Relaxed structures: Cd3Zn2S3Te2

In Cd3Zn2S3Te2, every Zn atom was replaced by Be, Mg or Hg. Each began in the structure of Cd3Zn2S3Te2, and the atoms and the lattice relaxed within its symmetry.

Cd3Zn2S3Te2 (I-4m2), relaxed in PBEsol (VASP):
{"group": "I-4m2", "cell": {"a": 4.182, "c": 29.638}, "sites": [["Cd", "2a", 0, 0, 0], ["Cd", "4e", 0, 0, 0.4032], ["S", "2d", 0, 0.5, 0.75], ["S", "4f", 0, 0.5, 0.5483], ["Te", "4f", 0, 0.5, 0.1579], ["Zn", "4e", 0, 0, 0.2098]]}

Cd3Zn2S3Te2 (I-4m2), relaxed in vdW-DF3-opt1 (Quantum ESPRESSO):
{"group": "I-4m2", "cell": {"a": 4.197, "c": 29.739}, "sites": [["Cd", "2b", 0, 0, 0.5], ["Cd", "4e", 0, 0, 0.0967], ["S", "2c", 0, 0.5, 0.25], ["S", "4f", 0, 0.5, 0.0482], ["Te", "4f", 0, 0.5, 0.6579], ["Zn", "4e", 0, 0, 0.2901]]}

Cd3Zn2S3Te2 (I-4m2), relaxed in PBEsol+D3 (SIESTA):
{"group": "I-4m2", "cell": {"a": 4.173, "c": 29.39}, "sites": [["Cd", "2a", 0, 0, 0], ["Cd", "4e", 0, 0, 0.4039], ["S", "2d", 0, 0.5, 0.75], ["S", "4f", 0, 0.5, 0.548], ["Te", "4f", 0, 0.5, 0.1572], ["Zn", "4e", 0, 0, 0.21]]}

Cd3Be2S3Te2 (I-4m2), relaxed in r2SCAN (VASP):
{"group": "I-4m2", "cell": {"a": 4.03, "c": 29.755}, "sites": [["Be", "4e", 0, 0, 0.2141], ["Cd", "2a", 0, 0, 0], ["Cd", "4e", 0, 0, 0.3963], ["S", "2d", 0, 0.5, 0.75], ["S", "4f", 0, 0.5, 0.5518], ["Te", "4f", 0, 0.5, 0.1679]]}

Cd3Mg2S3Te2 (I-4m2), relaxed in r2SCAN (VASP):
{"group": "I-4m2", "cell": {"a": 4.329, "c": 30.011}, "sites": [["Cd", "2a", 0, 0, 0], ["Cd", "4e", 0, 0, 0.4074], ["Mg", "4e", 0, 0, 0.208], ["S", "2d", 0, 0.5, 0.75], ["S", "4f", 0, 0.5, 0.546], ["Te", "4f", 0, 0.5, 0.1516]]}

Cd3Hg2S3Te2 (I-4m2), relaxed in vdW-DF3-opt1 (Quantum ESPRESSO):
{"group": "I-4m2", "cell": {"a": 4.365, "c": 30.419}, "sites": [["Cd", "2b", 0, 0, 0.5], ["Cd", "4e", 0, 0, 0.0888], ["Hg", "4e", 0, 0, 0.2961], ["S", "2c", 0, 0.5, 0.25], ["S", "4f", 0, 0.5, 0.0441], ["Te", "4f", 0, 0.5, 0.646]]}

Cd3Hg2S3Te2 (I-4m2), relaxed in r2SCAN (VASP):
{"group": "I-4m2", "cell": {"a": 4.386, "c": 30.478}, "sites": [["Cd", "2a", 0, 0, 0], ["Cd", "4e", 0, 0, 0.4108], ["Hg", "4e", 0, 0, 0.2037], ["S", "2d", 0, 0.5, 0.75], ["S", "4f", 0, 0.5, 0.5442], ["Te", "4f", 0, 0.5, 0.1463]]}

Cd3Hg2S3Te2 (I-4m2), relaxed in PBEsol+D3 (SIESTA):
{"group": "I-4m2", "cell": {"a": 4.328, "c": 29.969}, "sites": [["Cd", "2b", 0, 0, 0.5], ["Cd", "4e", 0, 0, 0.0883], ["Hg", "4e", 0, 0, 0.2956], ["S", "2c", 0, 0.5, 0.25], ["S", "4f", 0, 0.5, 0.0439], ["Te", "4f", 0, 0.5, 0.6458]]}
